Lu2AgC (R-3m)

Lu2AgC was modelled from Y2AgC (R-3m) by replacing Y by Lu.

r2SCAN: meta-GGA DFT (our DFT code), gave the structure
HSE06: hybrid DFT (our DFT code), relaxed for itself

Computing times, on virtual CPUs of a shared AMD EPYC server
Method | k-points | One run
r2SCAN (our DFT code) | 12×12×12 | 76 s on 1 CPU
r2SCAN (VASP) | 12×12×12 | not given
r2SCAN+SOC (our DFT code) | 12×12×12 | 96 s on 2 CPUs
mBEEF (VASP) | 12×12×12 | not given
HSE06 (our DFT code) | 10×10×10 | 66 s on 8 CPUs
HISS (our DFT code) | 10×10×10 | 63 s on 8 CPUs
One run is the wall time to compute the 4-atom cell from scratch, at fixed geometry with those k-points, plus any analysis of its bands, orbitals and charges, which differs between methods.

The formation energy's elemental references include diamond-cubic C. The plasma energy is the unscreened one, from the bands' slopes on the Fermi surface, which was sampled on a fine grid of its own, and not on the k-mesh. It is not the plasmon's energy, which is shifted by transitions between bands. Among metals that have been measured, Drude fits to optical data mostly come within 10% of such values for simple and noble metals. They are up to about 40% lower for transition metals and their compounds, and lower still for strongly correlated ones. The mean over directions is a root mean square. The product ρλ of resistivity and mean free path follows from the Fermi surface alone, which was sampled on a fine grid of its own, and not on the k-mesh. It assumes one mean free path λ for all electrons, and gives neither ρ nor λ by itself. The smaller it is, the less resistivity a thin film's or wire's surfaces add. As a guide to real films it is rough: among metals that have been measured, fits to resistivity against thickness match it for some, and are larger for most, at times tenfold. The mean over directions is a harmonic one. HSE06 tends to make a metal's bands too wide and its moments too large, so a GGA is often nearer to measurement.

The crystal is trigonal (R-3m). Its primitive cell in JSON:
{"lattice_angstrom": [[-1.7707, 3.067, 0.0], [1.7707, 3.067, 0.0], [1.7707, -1.0223, -7.0802]], "species": ["C", "Lu", "Lu", "Ag"], "fractional": [[0.0, 0.5, 0.5], [0.5462, 0.2269, 0.3192], [0.4538, 0.7731, 0.6808], [0.0, 0.0, 0.0]]}

At 0 K, PBEsol in our DFT code finds an imaginary vibration in a supercell of 256 atoms, which may only come from too few k-points.

Formation energy (eV/atom): r2SCAN gives −0.408, HSE06 gives −0.324
Volume per atom (Å³): r2SCAN gives 19.23, HSE06 gives 19.84
Drude plasma energy (mean over directions), in eV: r2SCAN gives 4.09
Resistivity times mean free path, ρλ (mean over directions), in 10⁻¹⁶ Ω m²: r2SCAN gives 12.2

It has no band gap in r2SCAN. It has none in HSE06 or HISS either.